Relaxed structures from a DFT study of interstitial As in HfZrO4 (Cmmm)

They can include metastable forms and reference structures, such as a clean host or a free molecule. Learned potentials proposed many of the starting structures, and made any amorphous part.

A periodic cell (AsHf12O48Zr12, charge -4, atomic moments summing to 0.7 μB), relaxed in r2SCAN:
73
Lattice="6.855 -6.8707 0 -6.855 -6.8707 0 0 0 -9.7154" pbc="T T T"
Hf -3.351 -10.289 -9.714
Hf -0.057 -6.849 -9.71
Hf -3.374 -3.456 -9.706
O -1.308 -10.242 -9.641
O 4.731 -6.933 -9.641
O -2.16 -6.802 -9.618
O -1.271 -3.499 -9.621
O 0.065 -12.41 -8.087
Zr 0.07 -10.289 -8.086
O -3.459 -8.963 -8.087
O 3.43 -9.011 -8.086
O -0.008 -8.164 -8.087
Zr -3.578 -6.853 -8.086
Zr 3.353 -6.885 -8.086
O 0.047 -5.524 -8.087
O -3.479 -4.78 -8.086
O 3.359 -4.764 -8.086
Zr 0.145 -3.45 -8.086
O 0.028 -1.34 -8.087
O -2.161 -6.805 -6.551
O -1.271 -3.501 -6.553
Hf -3.351 -10.289 -6.458
O -1.308 -10.242 -6.532
O 4.731 -6.932 -6.533
Hf 6.773 -6.886 -6.459
Hf -0.059 -6.848 -6.467
Hf -3.374 -3.455 -6.463
O 1.4 -10.213 -6.428
O 2.023 -6.962 -6.426
O -4.812 -6.914 -6.401
O 1.379 -3.386 -6.402
O -0.154 -12.346 -5.045
O 3.865 -9.074 -4.964
O -0.434 -8.098 -4.963
O 3.576 -4.829 -5.045
O -0.009 -5.478 -4.886
O -3.424 -4.824 -4.883
Zr -0.06 -3.288 -4.85
Zr 0.027 -10.193 -4.76
O -3.433 -9.074 -4.797
Zr -3.375 -7.015 -4.849
Zr 3.397 -6.982 -4.759
O 0.001 -1.229 -4.798
Hf 0.108 -13.285 -3.229
O 1.15 -11.286 -3.229
O -1.442 -10.438 -3.23
As 1.711 -8.59 -3.228
O -4.733 -6.931 -3.227
O -2.078 -6.754 -3.231
Hf 0.009 -6.69 -3.232
O 4.864 -6.733 -3.228
O 2.267 -5.892 -3.229
Hf 3.315 -3.889 -3.229
Hf -3.436 -3.613 -3.226
O -1.353 -3.548 -3.229
O 1.302 -3.372 -3.229
Zr 0.025 -10.193 -1.698
O -3.432 -9.075 -1.66
Zr 3.396 -6.983 -1.698
O 0.001 -1.229 -1.661
Zr -3.366 -7.016 -1.608
O -0.01 -5.479 -1.573
O -3.422 -4.825 -1.572
Zr -0.06 -3.288 -1.608
O 3.86 -9.077 -1.494
O -0.442 -8.099 -1.495
O -0.155 -12.345 -1.412
O 3.576 -4.829 -1.414
O -4.81 -6.917 -0.058
O 1.379 -3.389 -0.057
O 1.399 -10.213 -0.031
O 2.023 -6.962 -0.029
Hf 6.774 -6.886 0

A periodic cell (AsHf12O48Zr12, charge +5), relaxed in r2SCAN:
73
Lattice="6.855 -6.8707 0 -6.855 -6.8707 0 0 0 -9.7154" pbc="T T T"
O -1.237 -10.323 -9.664
O 4.736 -6.871 -9.664
O -4.829 -6.767 -9.655
O 1.472 -3.556 -9.656
Zr 0.238 -10.187 -8.16
O -3.402 -8.959 -8.179
Zr 3.261 -7.003 -8.159
O 0.048 -1.366 -8.181
O 3.435 -9.001 -8.098
O 0.063 -8.19 -8.098
Zr -3.351 -6.81 -8.142
O -0.034 -5.574 -8.095
O -3.324 -4.749 -8.096
Zr -0.005 -3.511 -8.142
O -0.326 -12.389 -7.773
O 3.826 -4.811 -7.765
As -1.677 -12.034 -6.475
O -1.302 -10.284 -6.478
O 1.431 -10.338 -6.475
Hf -3.579 -9.952 -6.477
O -4.7 -6.964 -6.476
O -2.071 -6.949 -6.476
O 2.068 -6.855 -6.476
O 4.803 -6.912 -6.477
Hf -0.021 -6.846 -6.473
Hf -3.333 -3.474 -6.477
O -1.284 -3.373 -6.475
O 1.343 -3.351 -6.476
Hf 0.226 -0.378 -6.475
O -0.328 -12.383 -5.194
O 3.829 -4.809 -5.183
O 3.434 -9.002 -4.853
O 0.064 -8.19 -4.852
O -0.034 -5.572 -4.856
O -3.322 -4.749 -4.857
Zr 0.236 -10.184 -4.792
O -3.403 -8.959 -4.773
Zr 3.262 -7.004 -4.793
Zr -3.35 -6.81 -4.807
Zr -0.007 -3.51 -4.807
O 0.05 -1.364 -4.768
O -1.237 -10.322 -3.289
O 4.736 -6.87 -3.288
O -4.828 -6.767 -3.295
O 1.473 -3.554 -3.295
O 1.439 -10.389 -3.21
Hf -3.295 -10.302 -3.201
O -2.107 -6.895 -3.18
Hf -0.049 -6.865 -3.197
Hf 6.792 -6.895 -3.194
O 2.061 -6.806 -3.209
Hf -3.306 -3.453 -3.197
O -1.25 -3.427 -3.18
O -0.055 -12.434 -1.617
Zr 0.033 -10.323 -1.619
O -3.386 -9.026 -1.619
O 3.468 -8.981 -1.619
O 0.03 -8.213 -1.619
Zr 3.467 -6.868 -1.615
Zr -3.55 -6.838 -1.615
O 0.001 -5.547 -1.618
O -3.359 -4.773 -1.617
O 3.556 -4.759 -1.619
Zr 0.192 -3.478 -1.617
O 0.029 -1.294 -1.613
O -2.106 -6.896 -0.056
O -1.249 -3.427 -0.056
O 1.439 -10.383 -0.028
Hf -3.294 -10.299 -0.037
Hf -0.051 -6.867 -0.041
Hf 6.791 -6.882 -0.026
O 2.058 -6.808 -0.027
Hf -3.306 -3.45 -0.038

A periodic cell (AsHf12O48Zr12, charge +1), relaxed in r2SCAN:
73
Lattice="6.855 -6.8707 0 -6.855 -6.8707 0 0 0 -9.7154" pbc="T T T"
O -1.472 -3.772 -9.601
O -0.045 -12.453 -8.135
Zr -0.034 -10.38 -8.125
O -3.669 -8.982 -8.124
O 3.441 -8.874 -8.121
O 0.036 -8.251 -8.12
As -4.429 -7.256 -8.112
Zr 3.556 -6.785 -8.124
Zr -2.16 -5.721 -8.12
O -0.02 -5.643 -8.126
O 3.387 -4.701 -8.126
O -3.734 -4.532 -8.123
Zr 0.073 -3.393 -8.127
O -0.406 -1.439 -8.147
O -1.468 -3.763 -6.649
O -1.401 -10.306 -6.53
O 1.271 -10.248 -6.465
Hf 3.308 -10.127 -6.463
O 2.181 -6.88 -6.511
O 4.804 -6.788 -6.478
O 1.277 -3.402 -6.472
Hf 3.393 -3.418 -6.473
Hf 0.025 -0.089 -6.529
Hf 0.191 -7.057 -6.434
O -1.884 -6.763 -6.421
O -4.871 -6.86 -6.074
O -0.071 -12.483 -4.88
Zr -0.092 -10.42 -4.866
O -3.386 -8.954 -4.893
Zr -3.321 -6.82 -4.875
Zr 3.516 -6.802 -4.856
O 0.122 -5.609 -4.9
O -3.452 -4.69 -4.919
O 3.364 -4.711 -4.877
Zr -0.109 -3.538 -4.886
O -0.14 -1.424 -4.902
O 3.449 -8.928 -4.835
O 0.031 -8.269 -4.835
O 1.285 -10.377 -3.271
O -1.421 -10.34 -3.262
Hf 3.349 -10.336 -3.262
Hf 0.064 -6.894 -3.266
O 2.133 -6.861 -3.277
O 4.815 -6.821 -3.257
O -1.412 -3.574 -3.262
O 1.249 -3.431 -3.269
Hf 3.345 -3.361 -3.267
Hf 0.071 -0.095 -3.284
O -4.719 -6.884 -3.247
O -1.998 -6.799 -3.245
O -0.033 -12.486 -1.662
Zr -0.082 -10.414 -1.668
O 3.451 -8.929 -1.693
O 0.042 -8.27 -1.699
Zr 3.478 -6.802 -1.683
O 3.354 -4.709 -1.657
Zr -0.097 -3.538 -1.653
O -3.386 -8.956 -1.644
Zr -3.344 -6.82 -1.648
O 0.129 -5.612 -1.629
O -3.482 -4.7 -1.599
O -0.139 -1.421 -1.648
O -4.858 -6.959 -0.348
O 1.273 -10.24 -0.063
Hf 3.311 -10.12 -0.062
Hf 0.181 -7.059 -0.095
O -1.897 -6.775 -0.101
O 4.787 -6.773 -0.073
O 1.28 -3.406 -0.064
Hf 3.394 -3.413 -0.063
O -1.399 -10.307 -0.009
O 2.171 -6.893 -0.016
Hf -0.016 -0.082 -0.046

A periodic cell (AsHf12O48Zr12, charge -1), relaxed in r2SCAN:
73
Lattice="6.855 -6.8707 0 -6.855 -6.8707 0 0 0 -9.7154" pbc="T T T"
O -1.393 -10.316 -9.713
Hf -3.447 -10.222 -9.712
O 1.243 -10.232 -9.713
O 2.112 -6.985 -9.711
O -4.832 -6.944 -9.71
Hf 0.088 -6.824 -9.71
O 1.371 -3.439 -9.711
Hf -0.104 -0.253 -9.713
O -0.028 -12.457 -8.139
Zr -0.059 -10.36 -8.083
O -3.457 -8.934 -8.083
O -0.059 -8.197 -8.133
Zr -3.599 -6.797 -8.053
Zr 3.388 -6.792 -8.066
O 3.385 -4.718 -8.092
Zr 0.015 -3.446 -8.091
O 3.381 -8.935 -8.045
O 0.388 -5.616 -7.974
O -3.822 -4.737 -8.007
O 0.172 -1.309 -7.957
O -2.082 -6.783 -6.566
Hf 0.007 -13.706 -6.462
O -1.402 -10.318 -6.496
Hf 3.369 -10.304 -6.477
Hf 0.024 -6.901 -6.487
O 4.781 -6.84 -6.515
O -1.401 -3.476 -6.506
Hf 3.372 -3.404 -6.464
O 1.266 -10.228 -6.444
O 2.116 -6.957 -6.406
O -4.762 -6.86 -6.369
O 1.326 -3.41 -6.4
O -0.017 -12.377 -4.856
Zr -0.074 -10.277 -4.856
O 3.442 -8.982 -4.854
O -3.363 -8.95 -4.855
O -0.092 -8.198 -4.853
Zr 3.485 -6.887 -4.856
Zr -3.294 -6.84 -4.856
O -0.051 -5.565 -4.855
O -3.452 -4.745 -4.856
O 3.425 -4.745 -4.857
Zr -0.084 -3.441 -4.857
O -0.103 -1.305 -4.854
O 1.267 -10.233 -3.267
O 2.114 -6.955 -3.309
O -4.764 -6.854 -3.345
O 1.327 -3.413 -3.312
Hf 0 -13.701 -3.249
O -1.401 -10.32 -3.215
Hf 3.368 -10.306 -3.241
Hf 0.018 -6.897 -3.22
O 4.78 -6.839 -3.193
O -1.399 -3.473 -3.204
Hf 3.373 -3.406 -3.248
O -2.085 -6.782 -3.144
O 0.183 -1.308 -1.755
O 3.378 -8.934 -1.668
Zr -3.611 -6.798 -1.656
O 0.395 -5.617 -1.734
O -3.822 -4.732 -1.696
O -0.027 -12.458 -1.571
Zr -0.061 -10.355 -1.625
O -3.46 -8.935 -1.629
O -0.059 -8.198 -1.577
Zr 3.375 -6.792 -1.65
O 3.385 -4.717 -1.619
Zr 0.018 -3.444 -1.624
Hf 3.223 -10.062 -0.001
O 4.727 -6.837 0
O -2.105 -6.663 -0.002
As -1.627 -4.633 0.001
O -1.139 -2.577 0.001

A periodic cell (AsHf12O48Zr12, charge -3), relaxed in r2SCAN:
73
Lattice="6.855 -6.8707 0 -6.855 -6.8707 0 0 0 -9.7154" pbc="T T T"
O -1.409 -10.29 -9.679
Hf -6.742 -6.825 -9.71
O 4.821 -6.839 -9.679
Hf 3.296 -3.434 -9.714
O 1.273 -10.727 -9.6
O 2.143 -6.417 -9.603
O -2.036 -6.651 -9.514
O -1.412 -3.607 -9.518
O 3.341 -8.912 -8.16
O 0.065 -8.22 -8.157
Zr -0.003 -10.349 -8.104
O -3.476 -8.918 -8.149
Zr -3.481 -6.771 -8.101
Zr 3.418 -6.78 -8.101
Zr 0.034 -3.489 -8.103
O 0.032 -1.344 -8.15
O -0.058 -12.473 -8.028
O 0.038 -5.578 -8.03
O -3.478 -4.681 -8.028
O 3.464 -4.658 -8.029
O 1.326 -10.259 -6.478
Hf -3.404 -10.161 -6.478
O -1.36 -10.244 -6.477
Hf 3.424 -10.195 -6.477
O -4.814 -6.861 -6.476
O -2.09 -6.917 -6.477
Hf -0.013 -6.935 -6.478
O 2.085 -6.872 -6.477
O 4.769 -6.896 -6.477
O 1.367 -3.398 -6.478
O -1.356 -3.339 -6.477
Hf -0.041 -0.099 -6.477
O -0.057 -12.474 -4.926
Zr -0.004 -10.35 -4.854
Zr -3.48 -6.774 -4.853
O 0.037 -5.577 -4.926
O -3.48 -4.68 -4.924
O 3.462 -4.659 -4.927
Zr 0.035 -3.491 -4.85
O -3.476 -8.918 -4.804
O 3.34 -8.912 -4.794
O 0.066 -8.22 -4.797
Zr 3.416 -6.781 -4.849
O 0.033 -1.344 -4.806
O 1.271 -10.721 -3.355
O -2.036 -6.647 -3.44
O 2.14 -6.412 -3.352
O -1.412 -3.603 -3.436
O -1.411 -10.294 -3.277
O 4.819 -6.843 -3.274
Hf 3.337 -10.281 -3.2
O -4.698 -6.851 -3.184
Hf 0.067 -6.854 -3.199
Hf -6.743 -6.828 -3.243
O 1.252 -3.411 -3.184
Hf 3.296 -3.438 -3.241
O -0.098 -12.412 -1.62
Zr -0.184 -10.31 -1.622
O 4.36 -9.186 -1.618
O -3.488 -8.98 -1.621
As 1.692 -8.565 -1.619
O -0.965 -7.935 -1.622
Zr -3.004 -6.941 -1.62
Zr 3.581 -6.832 -1.618
O -0.065 -5.473 -1.619
O -3.377 -4.787 -1.62
O 3.511 -4.722 -1.619
Zr -0.445 -3.318 -1.618
O 0.041 -1.285 -1.618
O -4.697 -6.852 -0.055
O 1.254 -3.411 -0.053
Hf 3.337 -10.278 -0.038
Hf 0.067 -6.852 -0.04

A periodic cell (AsHf24O96Zr24, charge -3), relaxed in r2SCAN:
145
Lattice="-13.71 0 0 -6.855 -6.8707 9.7154 -6.855 6.8707 9.7154" pbc="T T T"
O -2.102 -0.012 0.028
Hf -0.04 0 0
Zr -10.356 0.013 1.627
Zr -3.486 -0.009 1.591
O -15.823 -0.059 3.182
Hf -13.745 -0.025 3.237
O -8.949 -0.042 3.23
Hf -6.856 -0.01 3.24
O -11.649 -0.029 3.28
O -4.779 -0.014 3.268
O -13.912 1.381 4.665
O -10.272 2.044 4.838
Zr -13.73 -3.296 4.87
O -10.282 -2.209 4.904
O -17.115 -2.105 4.874
O -6.878 -1.331 4.874
O -13.711 -1.227 4.903
Zr -10.263 -0.141 4.87
Zr -17.077 0.003 4.86
O -6.839 1.313 4.86
O -17.134 2.115 4.86
Hf -10.391 -3.881 6.48
O -8.244 -3.535 6.479
Hf -17.171 -3.445 6.479
O -15.074 -3.422 6.479
O -12.381 -3.376 6.479
O -5.541 -3.42 6.479
O -11.612 -0.059 6.479
O -8.919 -0.014 6.479
Hf -6.822 0.008 6.479
O -4.742 -0.016 6.479
O -15.749 0.099 6.479
Hf -13.603 0.445 6.479
O -12.621 2.456 6.479
Hf -10.249 3.271 6.48
O -8.19 3.317 6.48
Hf -17.148 3.439 6.479
O -5.524 3.433 6.479
O -15.086 3.476 6.478
O -6.859 -5.551 8.098
O -13.72 -5.48 8.121
O -17.154 -4.748 8.098
Zr -6.916 -3.438 8.098
Zr -13.731 -3.296 8.089
O -10.282 -2.209 8.054
O -17.115 -2.104 8.084
O -6.879 -1.331 8.084
O -13.712 -1.228 8.054
Zr -10.263 -0.14 8.089
Zr -17.077 0.003 8.099
O -6.838 1.313 8.097
O -10.272 2.043 8.12
O -17.134 2.116 8.098
Zr -6.881 3.439 8.112
Zr -13.674 3.527 8.057
O -17.139 4.769 8.095
O -6.855 5.537 8.094
O -9.87 4.677 8.227
O -14.126 5.627 8.227
O -10.084 -4.817 8.293
O -13.911 1.381 8.293
Hf -13.77 -6.843 9.709
O -19.214 -3.421 9.69
Hf -17.137 -3.426 9.718
O -15.044 -3.392 9.728
O -12.344 -3.407 9.678
Hf -10.248 -3.411 9.72
O -18.489 -0.014 9.69
Hf -13.745 -0.025 9.72
O -11.649 -0.03 9.678
O -8.949 -0.043 9.728
Hf -6.856 -0.009 9.718
O -19.195 3.446 9.695
Hf -17.097 3.435 9.715
O -15.036 3.447 9.744
Hf -10.223 3.406 9.711
O -12.32 3.503 9.67
O -11.673 6.803 9.67
O -15.851 -6.746 9.788
O -8.171 -3.377 9.776
O -15.823 -0.059 9.777
O -8.142 3.311 9.787
O -20.534 -5.544 11.32
O -17.174 -4.764 11.306
Zr -13.634 -3.45 11.331
O -17.151 -2.125 11.338
O -20.552 -1.311 11.337
Zr -10.359 0.014 11.331
O -20.528 1.329 11.307
O -17.171 2.108 11.321
Zr -20.493 3.422 11.342
Zr -13.653 3.444 11.306
O -10.295 4.745 11.336
O -17.147 4.771 11.304
O -20.556 5.534 11.303
O -13.698 5.56 11.336
O -13.673 -5.542 11.367
O -10.315 -4.763 11.353
Zr -20.506 -3.427 11.366
O -10.294 -2.099 11.37
O -13.7 -1.336 11.371
Zr -17.197 -0.009 11.367
O -13.677 1.327 11.353
O -10.319 2.106 11.367
O -14.996 -3.56 12.885
O -21.892 -3.424 12.929
O -15.812 -0.011 12.929
O -22.707 0.122 12.886
O -21.899 3.477 12.946
O -15.026 3.493 12.898
Hf -17.078 -3.464 12.964
O -19.175 -3.37 13.004
O -12.342 -3.425 12.98
Hf -10.242 -3.437 12.958
O -18.529 -0.069 13.005
Hf -20.626 0.028 12.963
Hf -13.751 0.002 12.958
O -11.652 -0.01 12.98
O -12.36 3.45 12.983
Hf -10.283 3.445 12.957
O -19.2 3.465 12.995
Hf -17.104 3.459 12.953
O -16.719 -2.192 14.445
O -20.978 -1.242 14.448
O -16.94 2.053 14.382
Zr -13.74 -3.432 14.562
Zr -20.53 -3.344 14.615
O -23.993 -2.102 14.578
O -13.71 -1.333 14.578
Zr -17.174 -0.093 14.616
Zr -23.963 -0.004 14.563
O -13.714 1.32 14.576
O -20.577 1.391 14.553
O -10.3 2.122 14.576
Zr -13.771 3.432 14.575
As -18.85 -1.721 16.194
O -15.763 -0.039 16.195
Hf -13.699 -0.004 16.195
O -11.613 0.002 16.195
O -22.657 0.119 16.195
Hf -20.593 0.163 16.194
O -18.233 0.975 16.195
Zr -17.173 -0.093 17.774
Zr -23.963 -0.004 17.828
O -25.362 -0.011 19.409

A periodic cell (AsHf24O96Zr24, charge -1), relaxed in r2SCAN:
145
Lattice="-13.71 0 0 -6.855 -6.8707 9.7154 -6.855 6.8707 9.7154" pbc="T T T"
Zr -10.235 -0.027 1.601
Zr -3.509 -0.025 1.609
O -15.793 0.04 3.228
Hf -13.709 0.023 3.232
O -11.617 0.011 3.239
Hf -6.863 0.012 3.23
O -8.927 0.022 3.261
O -4.788 -0.012 3.278
O -17.078 -2.11 4.806
O -6.915 -1.288 4.825
Zr -17.104 0.003 4.841
O -6.84 1.34 4.846
O -3.432 2.098 4.849
Zr -13.731 -3.428 4.855
Zr -6.82 -3.42 4.858
O -10.305 -2.116 4.854
O -13.723 -1.318 4.855
Zr -10.293 -0.004 4.854
O -13.695 1.331 4.873
O -10.282 2.103 4.883
O -8.25 -3.398 6.418
Hf -17.197 -3.331 6.431
O -5.52 -3.072 6.397
Hf -6.841 0.034 6.442
Hf -17.132 3.423 6.446
O -15.099 -3.447 6.475
O -12.402 -3.407 6.489
Hf -10.347 -3.422 6.469
O -15.783 0.006 6.48
Hf -13.701 0.002 6.478
O -11.624 -0.016 6.489
O -8.931 0.021 6.474
O -4.764 -0.008 6.468
O -15.048 3.413 6.478
O -12.357 3.447 6.481
O -8.191 3.436 6.465
O -5.495 3.422 6.463
Hf -10.277 3.482 6.483
O -13.703 -5.528 8.095
As -19.364 -5.265 8.097
O -17.362 -4.766 8.096
O -10.3 -4.739 8.095
Zr -13.783 -3.427 8.095
Zr -7.108 -3.23 8.095
O -17.073 -2.101 8.095
O -10.245 -2.105 8.095
O -13.728 -1.321 8.096
O -6.901 -1.235 8.095
Zr -17.14 0.022 8.096
Zr -10.257 0.033 8.095
O -13.696 1.323 8.095
O -6.836 1.332 8.095
O -17.133 2.104 8.095
O -10.285 2.135 8.095
Zr -13.701 3.437 8.095
Zr -6.852 3.422 8.095
O -17.081 4.691 8.096
O -10.229 4.784 8.096
O -13.708 5.545 8.095
O -6.805 5.49 8.096
O -15.099 -3.446 9.716
O -12.401 -3.407 9.702
Hf -10.347 -3.422 9.722
Hf -20.551 0.034 9.749
O -18.474 -0.007 9.724
O -15.783 0.006 9.712
Hf -13.701 0.003 9.714
O -11.624 -0.016 9.702
O -8.931 0.021 9.717
O -19.205 3.421 9.728
Hf -17.132 3.421 9.744
O -15.047 3.412 9.712
O -12.357 3.448 9.71
O -8.191 3.436 9.726
Hf -10.277 3.482 9.708
Hf -20.551 6.819 9.732
O -8.249 -3.399 9.772
Hf -17.197 -3.331 9.761
O -19.228 -3.07 9.794
O -18.423 6.471 9.865
O -8.937 6.646 9.885
O -20.53 -5.544 11.318
O -13.693 -5.54 11.311
O -17.211 -4.762 11.281
O -10.299 -4.77 11.302
Zr -20.529 -3.421 11.331
Zr -13.731 -3.427 11.335
O -10.304 -2.116 11.337
O -13.723 -1.317 11.336
Zr -10.292 -0.004 11.337
O -20.55 1.339 11.346
O -13.695 1.331 11.318
O -17.141 2.097 11.342
O -10.282 2.103 11.308
Zr -20.55 3.45 11.343
Zr -13.717 3.444 11.332
O -13.698 5.559 11.321
O -17.077 -2.11 11.386
O -20.626 -1.289 11.365
Zr -17.103 0.002 11.351
O -17.03 4.71 11.382
O -10.338 4.726 11.376
O -20.569 5.527 11.402
Hf -10.265 -3.46 12.935
O -12.361 -3.444 12.934
O -22.637 0.022 12.929
O -18.498 -0.013 12.913
O -12.363 3.429 12.945
Hf -10.287 3.375 12.938
O -21.9 -3.453 12.951
Hf -17.142 -3.496 12.969
O -15.063 -3.486 12.95
O -19.218 -3.441 12.961
Hf -20.573 0.011 12.96
O -15.792 0.04 12.964
Hf -13.708 0.024 12.959
O -11.617 0.012 12.952
O -21.918 3.386 12.956
O -19.216 3.427 12.973
Hf -17.121 3.411 12.971
O -15.045 3.418 12.954
O -23.884 -2.16 14.524
O -17.194 -2.145 14.53
O -13.713 -1.343 14.504
Zr -20.572 -3.427 14.574
Zr -13.695 -3.42 14.563
O -20.553 -1.312 14.585
Zr -23.944 -0.026 14.591
Zr -17.219 -0.025 14.582
O -20.549 1.33 14.595
O -13.674 1.327 14.59
O -17.155 2.1 14.604
O -10.356 2.108 14.625
O -11.568 -0.403 16.041
O -15.792 -0.226 16.021
Hf -13.696 -0.052 16.175
O -22.638 0.019 16.244
Hf -20.516 0.011 16.216
O -18.436 0.019 16.256
Zr -24.074 -0.152 17.811
Zr -16.808 0.069 17.811
O -14.582 1.048 17.81
O -22.638 0.018 19.378
Hf -20.516 0.011 19.405
O -18.436 0.019 19.366

A periodic cell (AsHf24O96Zr24, charge +1), relaxed in r2SCAN:
145
Lattice="-13.71 0 0 -6.855 -6.8707 9.7154 -6.855 6.8707 9.7154" pbc="T T T"
Zr -10.267 -0.075 1.57
Zr -3.373 -0.077 1.588
O -11.561 -0.123 3.238
O -8.871 -0.053 3.179
Hf -13.618 0.022 3.234
Hf -6.782 0.01 3.232
O -4.727 -0.036 3.238
O -15.719 0.034 3.263
O -13.677 -1.32 4.842
Zr -10.101 -0.24 4.778
Zr -17.104 -0.02 4.836
O -10.41 1.9 4.767
Zr -6.849 -3.433 4.861
O -10.257 -2.241 4.869
O -17.103 -2.124 4.867
O -6.853 -1.314 4.851
O -6.856 1.331 4.867
O -3.47 2.087 4.857
O -13.438 1.382 4.998
Hf -10.265 -3.628 6.476
Hf -17.126 -3.452 6.477
O -12.341 -3.452 6.477
O -8.189 -3.469 6.477
O -15.029 -3.417 6.477
O -5.496 -3.409 6.477
Hf -13.744 -0.118 6.477
O -8.889 -0.054 6.478
O -15.747 0.027 6.477
O -11.53 0.012 6.477
Hf -6.789 0.001 6.477
O -4.734 -0.023 6.477
Hf -11.418 2.102 6.477
Hf -17.239 3.407 6.477
O -15.17 3.379 6.477
O -5.585 3.408 6.477
O -12.61 3.637 6.477
O -8.238 3.659 6.479
As -9.942 4.387 6.482
O -13.437 1.382 7.957
O -13.696 -5.547 8.095
O -6.739 -5.531 8.123
O -17.122 -4.786 8.074
O -10.303 -4.827 8.138
Zr -13.685 -3.46 8.097
Zr -6.849 -3.433 8.094
O -10.258 -2.241 8.085
O -17.104 -2.124 8.086
O -13.677 -1.32 8.112
O -6.854 -1.315 8.103
Zr -17.104 -0.02 8.119
O -6.855 1.33 8.087
O -17.179 2.087 8.097
Zr -6.897 3.45 8.131
Zr -13.913 3.508 8.138
O -17.123 4.723 8.094
O -13.731 5.56 8.111
O -6.901 5.57 8.096
Zr -10.103 -0.241 8.176
O -10.41 1.9 8.188
O -10.148 4.784 8.488
Hf -20.527 -6.857 9.714
Hf -13.644 -6.852 9.729
O -8.878 -6.792 9.74
Hf -10.28 -3.551 9.749
Hf -17.128 -3.463 9.689
O -15.046 -3.454 9.699
O -12.361 -3.453 9.722
O -8.192 -3.474 9.722
O -19.207 -3.413 9.702
O -11.561 -0.123 9.716
Hf -20.492 0.009 9.723
O -18.437 -0.036 9.716
O -15.719 0.034 9.691
Hf -13.619 0.023 9.721
O -8.217 3.311 9.743
Hf -17.192 3.399 9.719
O -12.413 3.42 9.677
O -19.257 3.48 9.705
O -18.449 6.793 9.691
O -15.747 6.836 9.711
O -8.872 -0.054 9.775
Hf -10.331 3.281 9.763
O -15.106 3.387 9.778
O -17.166 -4.836 11.247
O -20.464 -5.545 11.349
O -13.658 -5.544 11.337
Zr -20.524 -3.426 11.315
Zr -13.733 -3.426 11.318
O -17.123 -2.175 11.306
O -10.28 -2.173 11.335
O -20.517 -1.321 11.338
O -13.701 -1.307 11.305
O -20.515 1.326 11.333
O -13.608 1.327 11.321
O -17.18 2.055 11.3
O -17.134 4.698 11.336
O -13.662 5.55 11.333
O -10.324 -4.816 11.369
Zr -17.084 -0.078 11.368
Zr -10.268 -0.075 11.384
O -10.309 2.036 11.421
Zr -20.588 3.444 11.352
Zr -13.668 3.445 11.355
O -10.268 4.696 11.361
O -20.556 5.563 11.365
Hf -17.186 -3.589 12.907
O -15.073 -3.559 12.926
O -21.962 -3.485 12.892
Hf -20.498 0.019 12.941
O -15.732 0.08 12.93
Hf -17.135 3.317 12.921
O -19.216 3.416 12.948
O -15.046 3.396 12.947
O -19.27 -3.453 12.993
Hf -10.338 -3.472 12.951
O -12.402 -3.39 12.966
O -11.594 -0.077 12.979
O -22.602 -0.034 12.959
O -18.436 0 12.962
Hf -13.672 0.015 12.956
O -21.901 3.417 12.971
Hf -10.272 3.408 12.981
O -12.351 3.458 12.968
O -17.012 -2.082 14.171
Zr -20.767 -3.363 14.531
Zr -13.754 -3.42 14.539
O -13.594 1.34 14.547
O -17.157 2.043 14.533
O -23.977 -2.148 14.576
O -20.586 -1.311 14.56
O -13.759 -1.301 14.574
Zr -17.043 -0.08 14.616
Zr -23.938 -0.027 14.583
O -20.552 1.323 14.576
O -23.977 2.085 14.594
Zr -20.54 3.41 14.573
O -22.605 -0.022 16.193
Hf -20.521 0.013 16.193
O -11.581 -0.041 16.192
O -18.472 0.055 16.193
Hf -13.653 0.05 16.193
O -15.679 0.356 16.195
Zr -17.045 -0.075 17.772
Zr -23.939 -0.027 17.802
O -18.435 -0.004 19.423
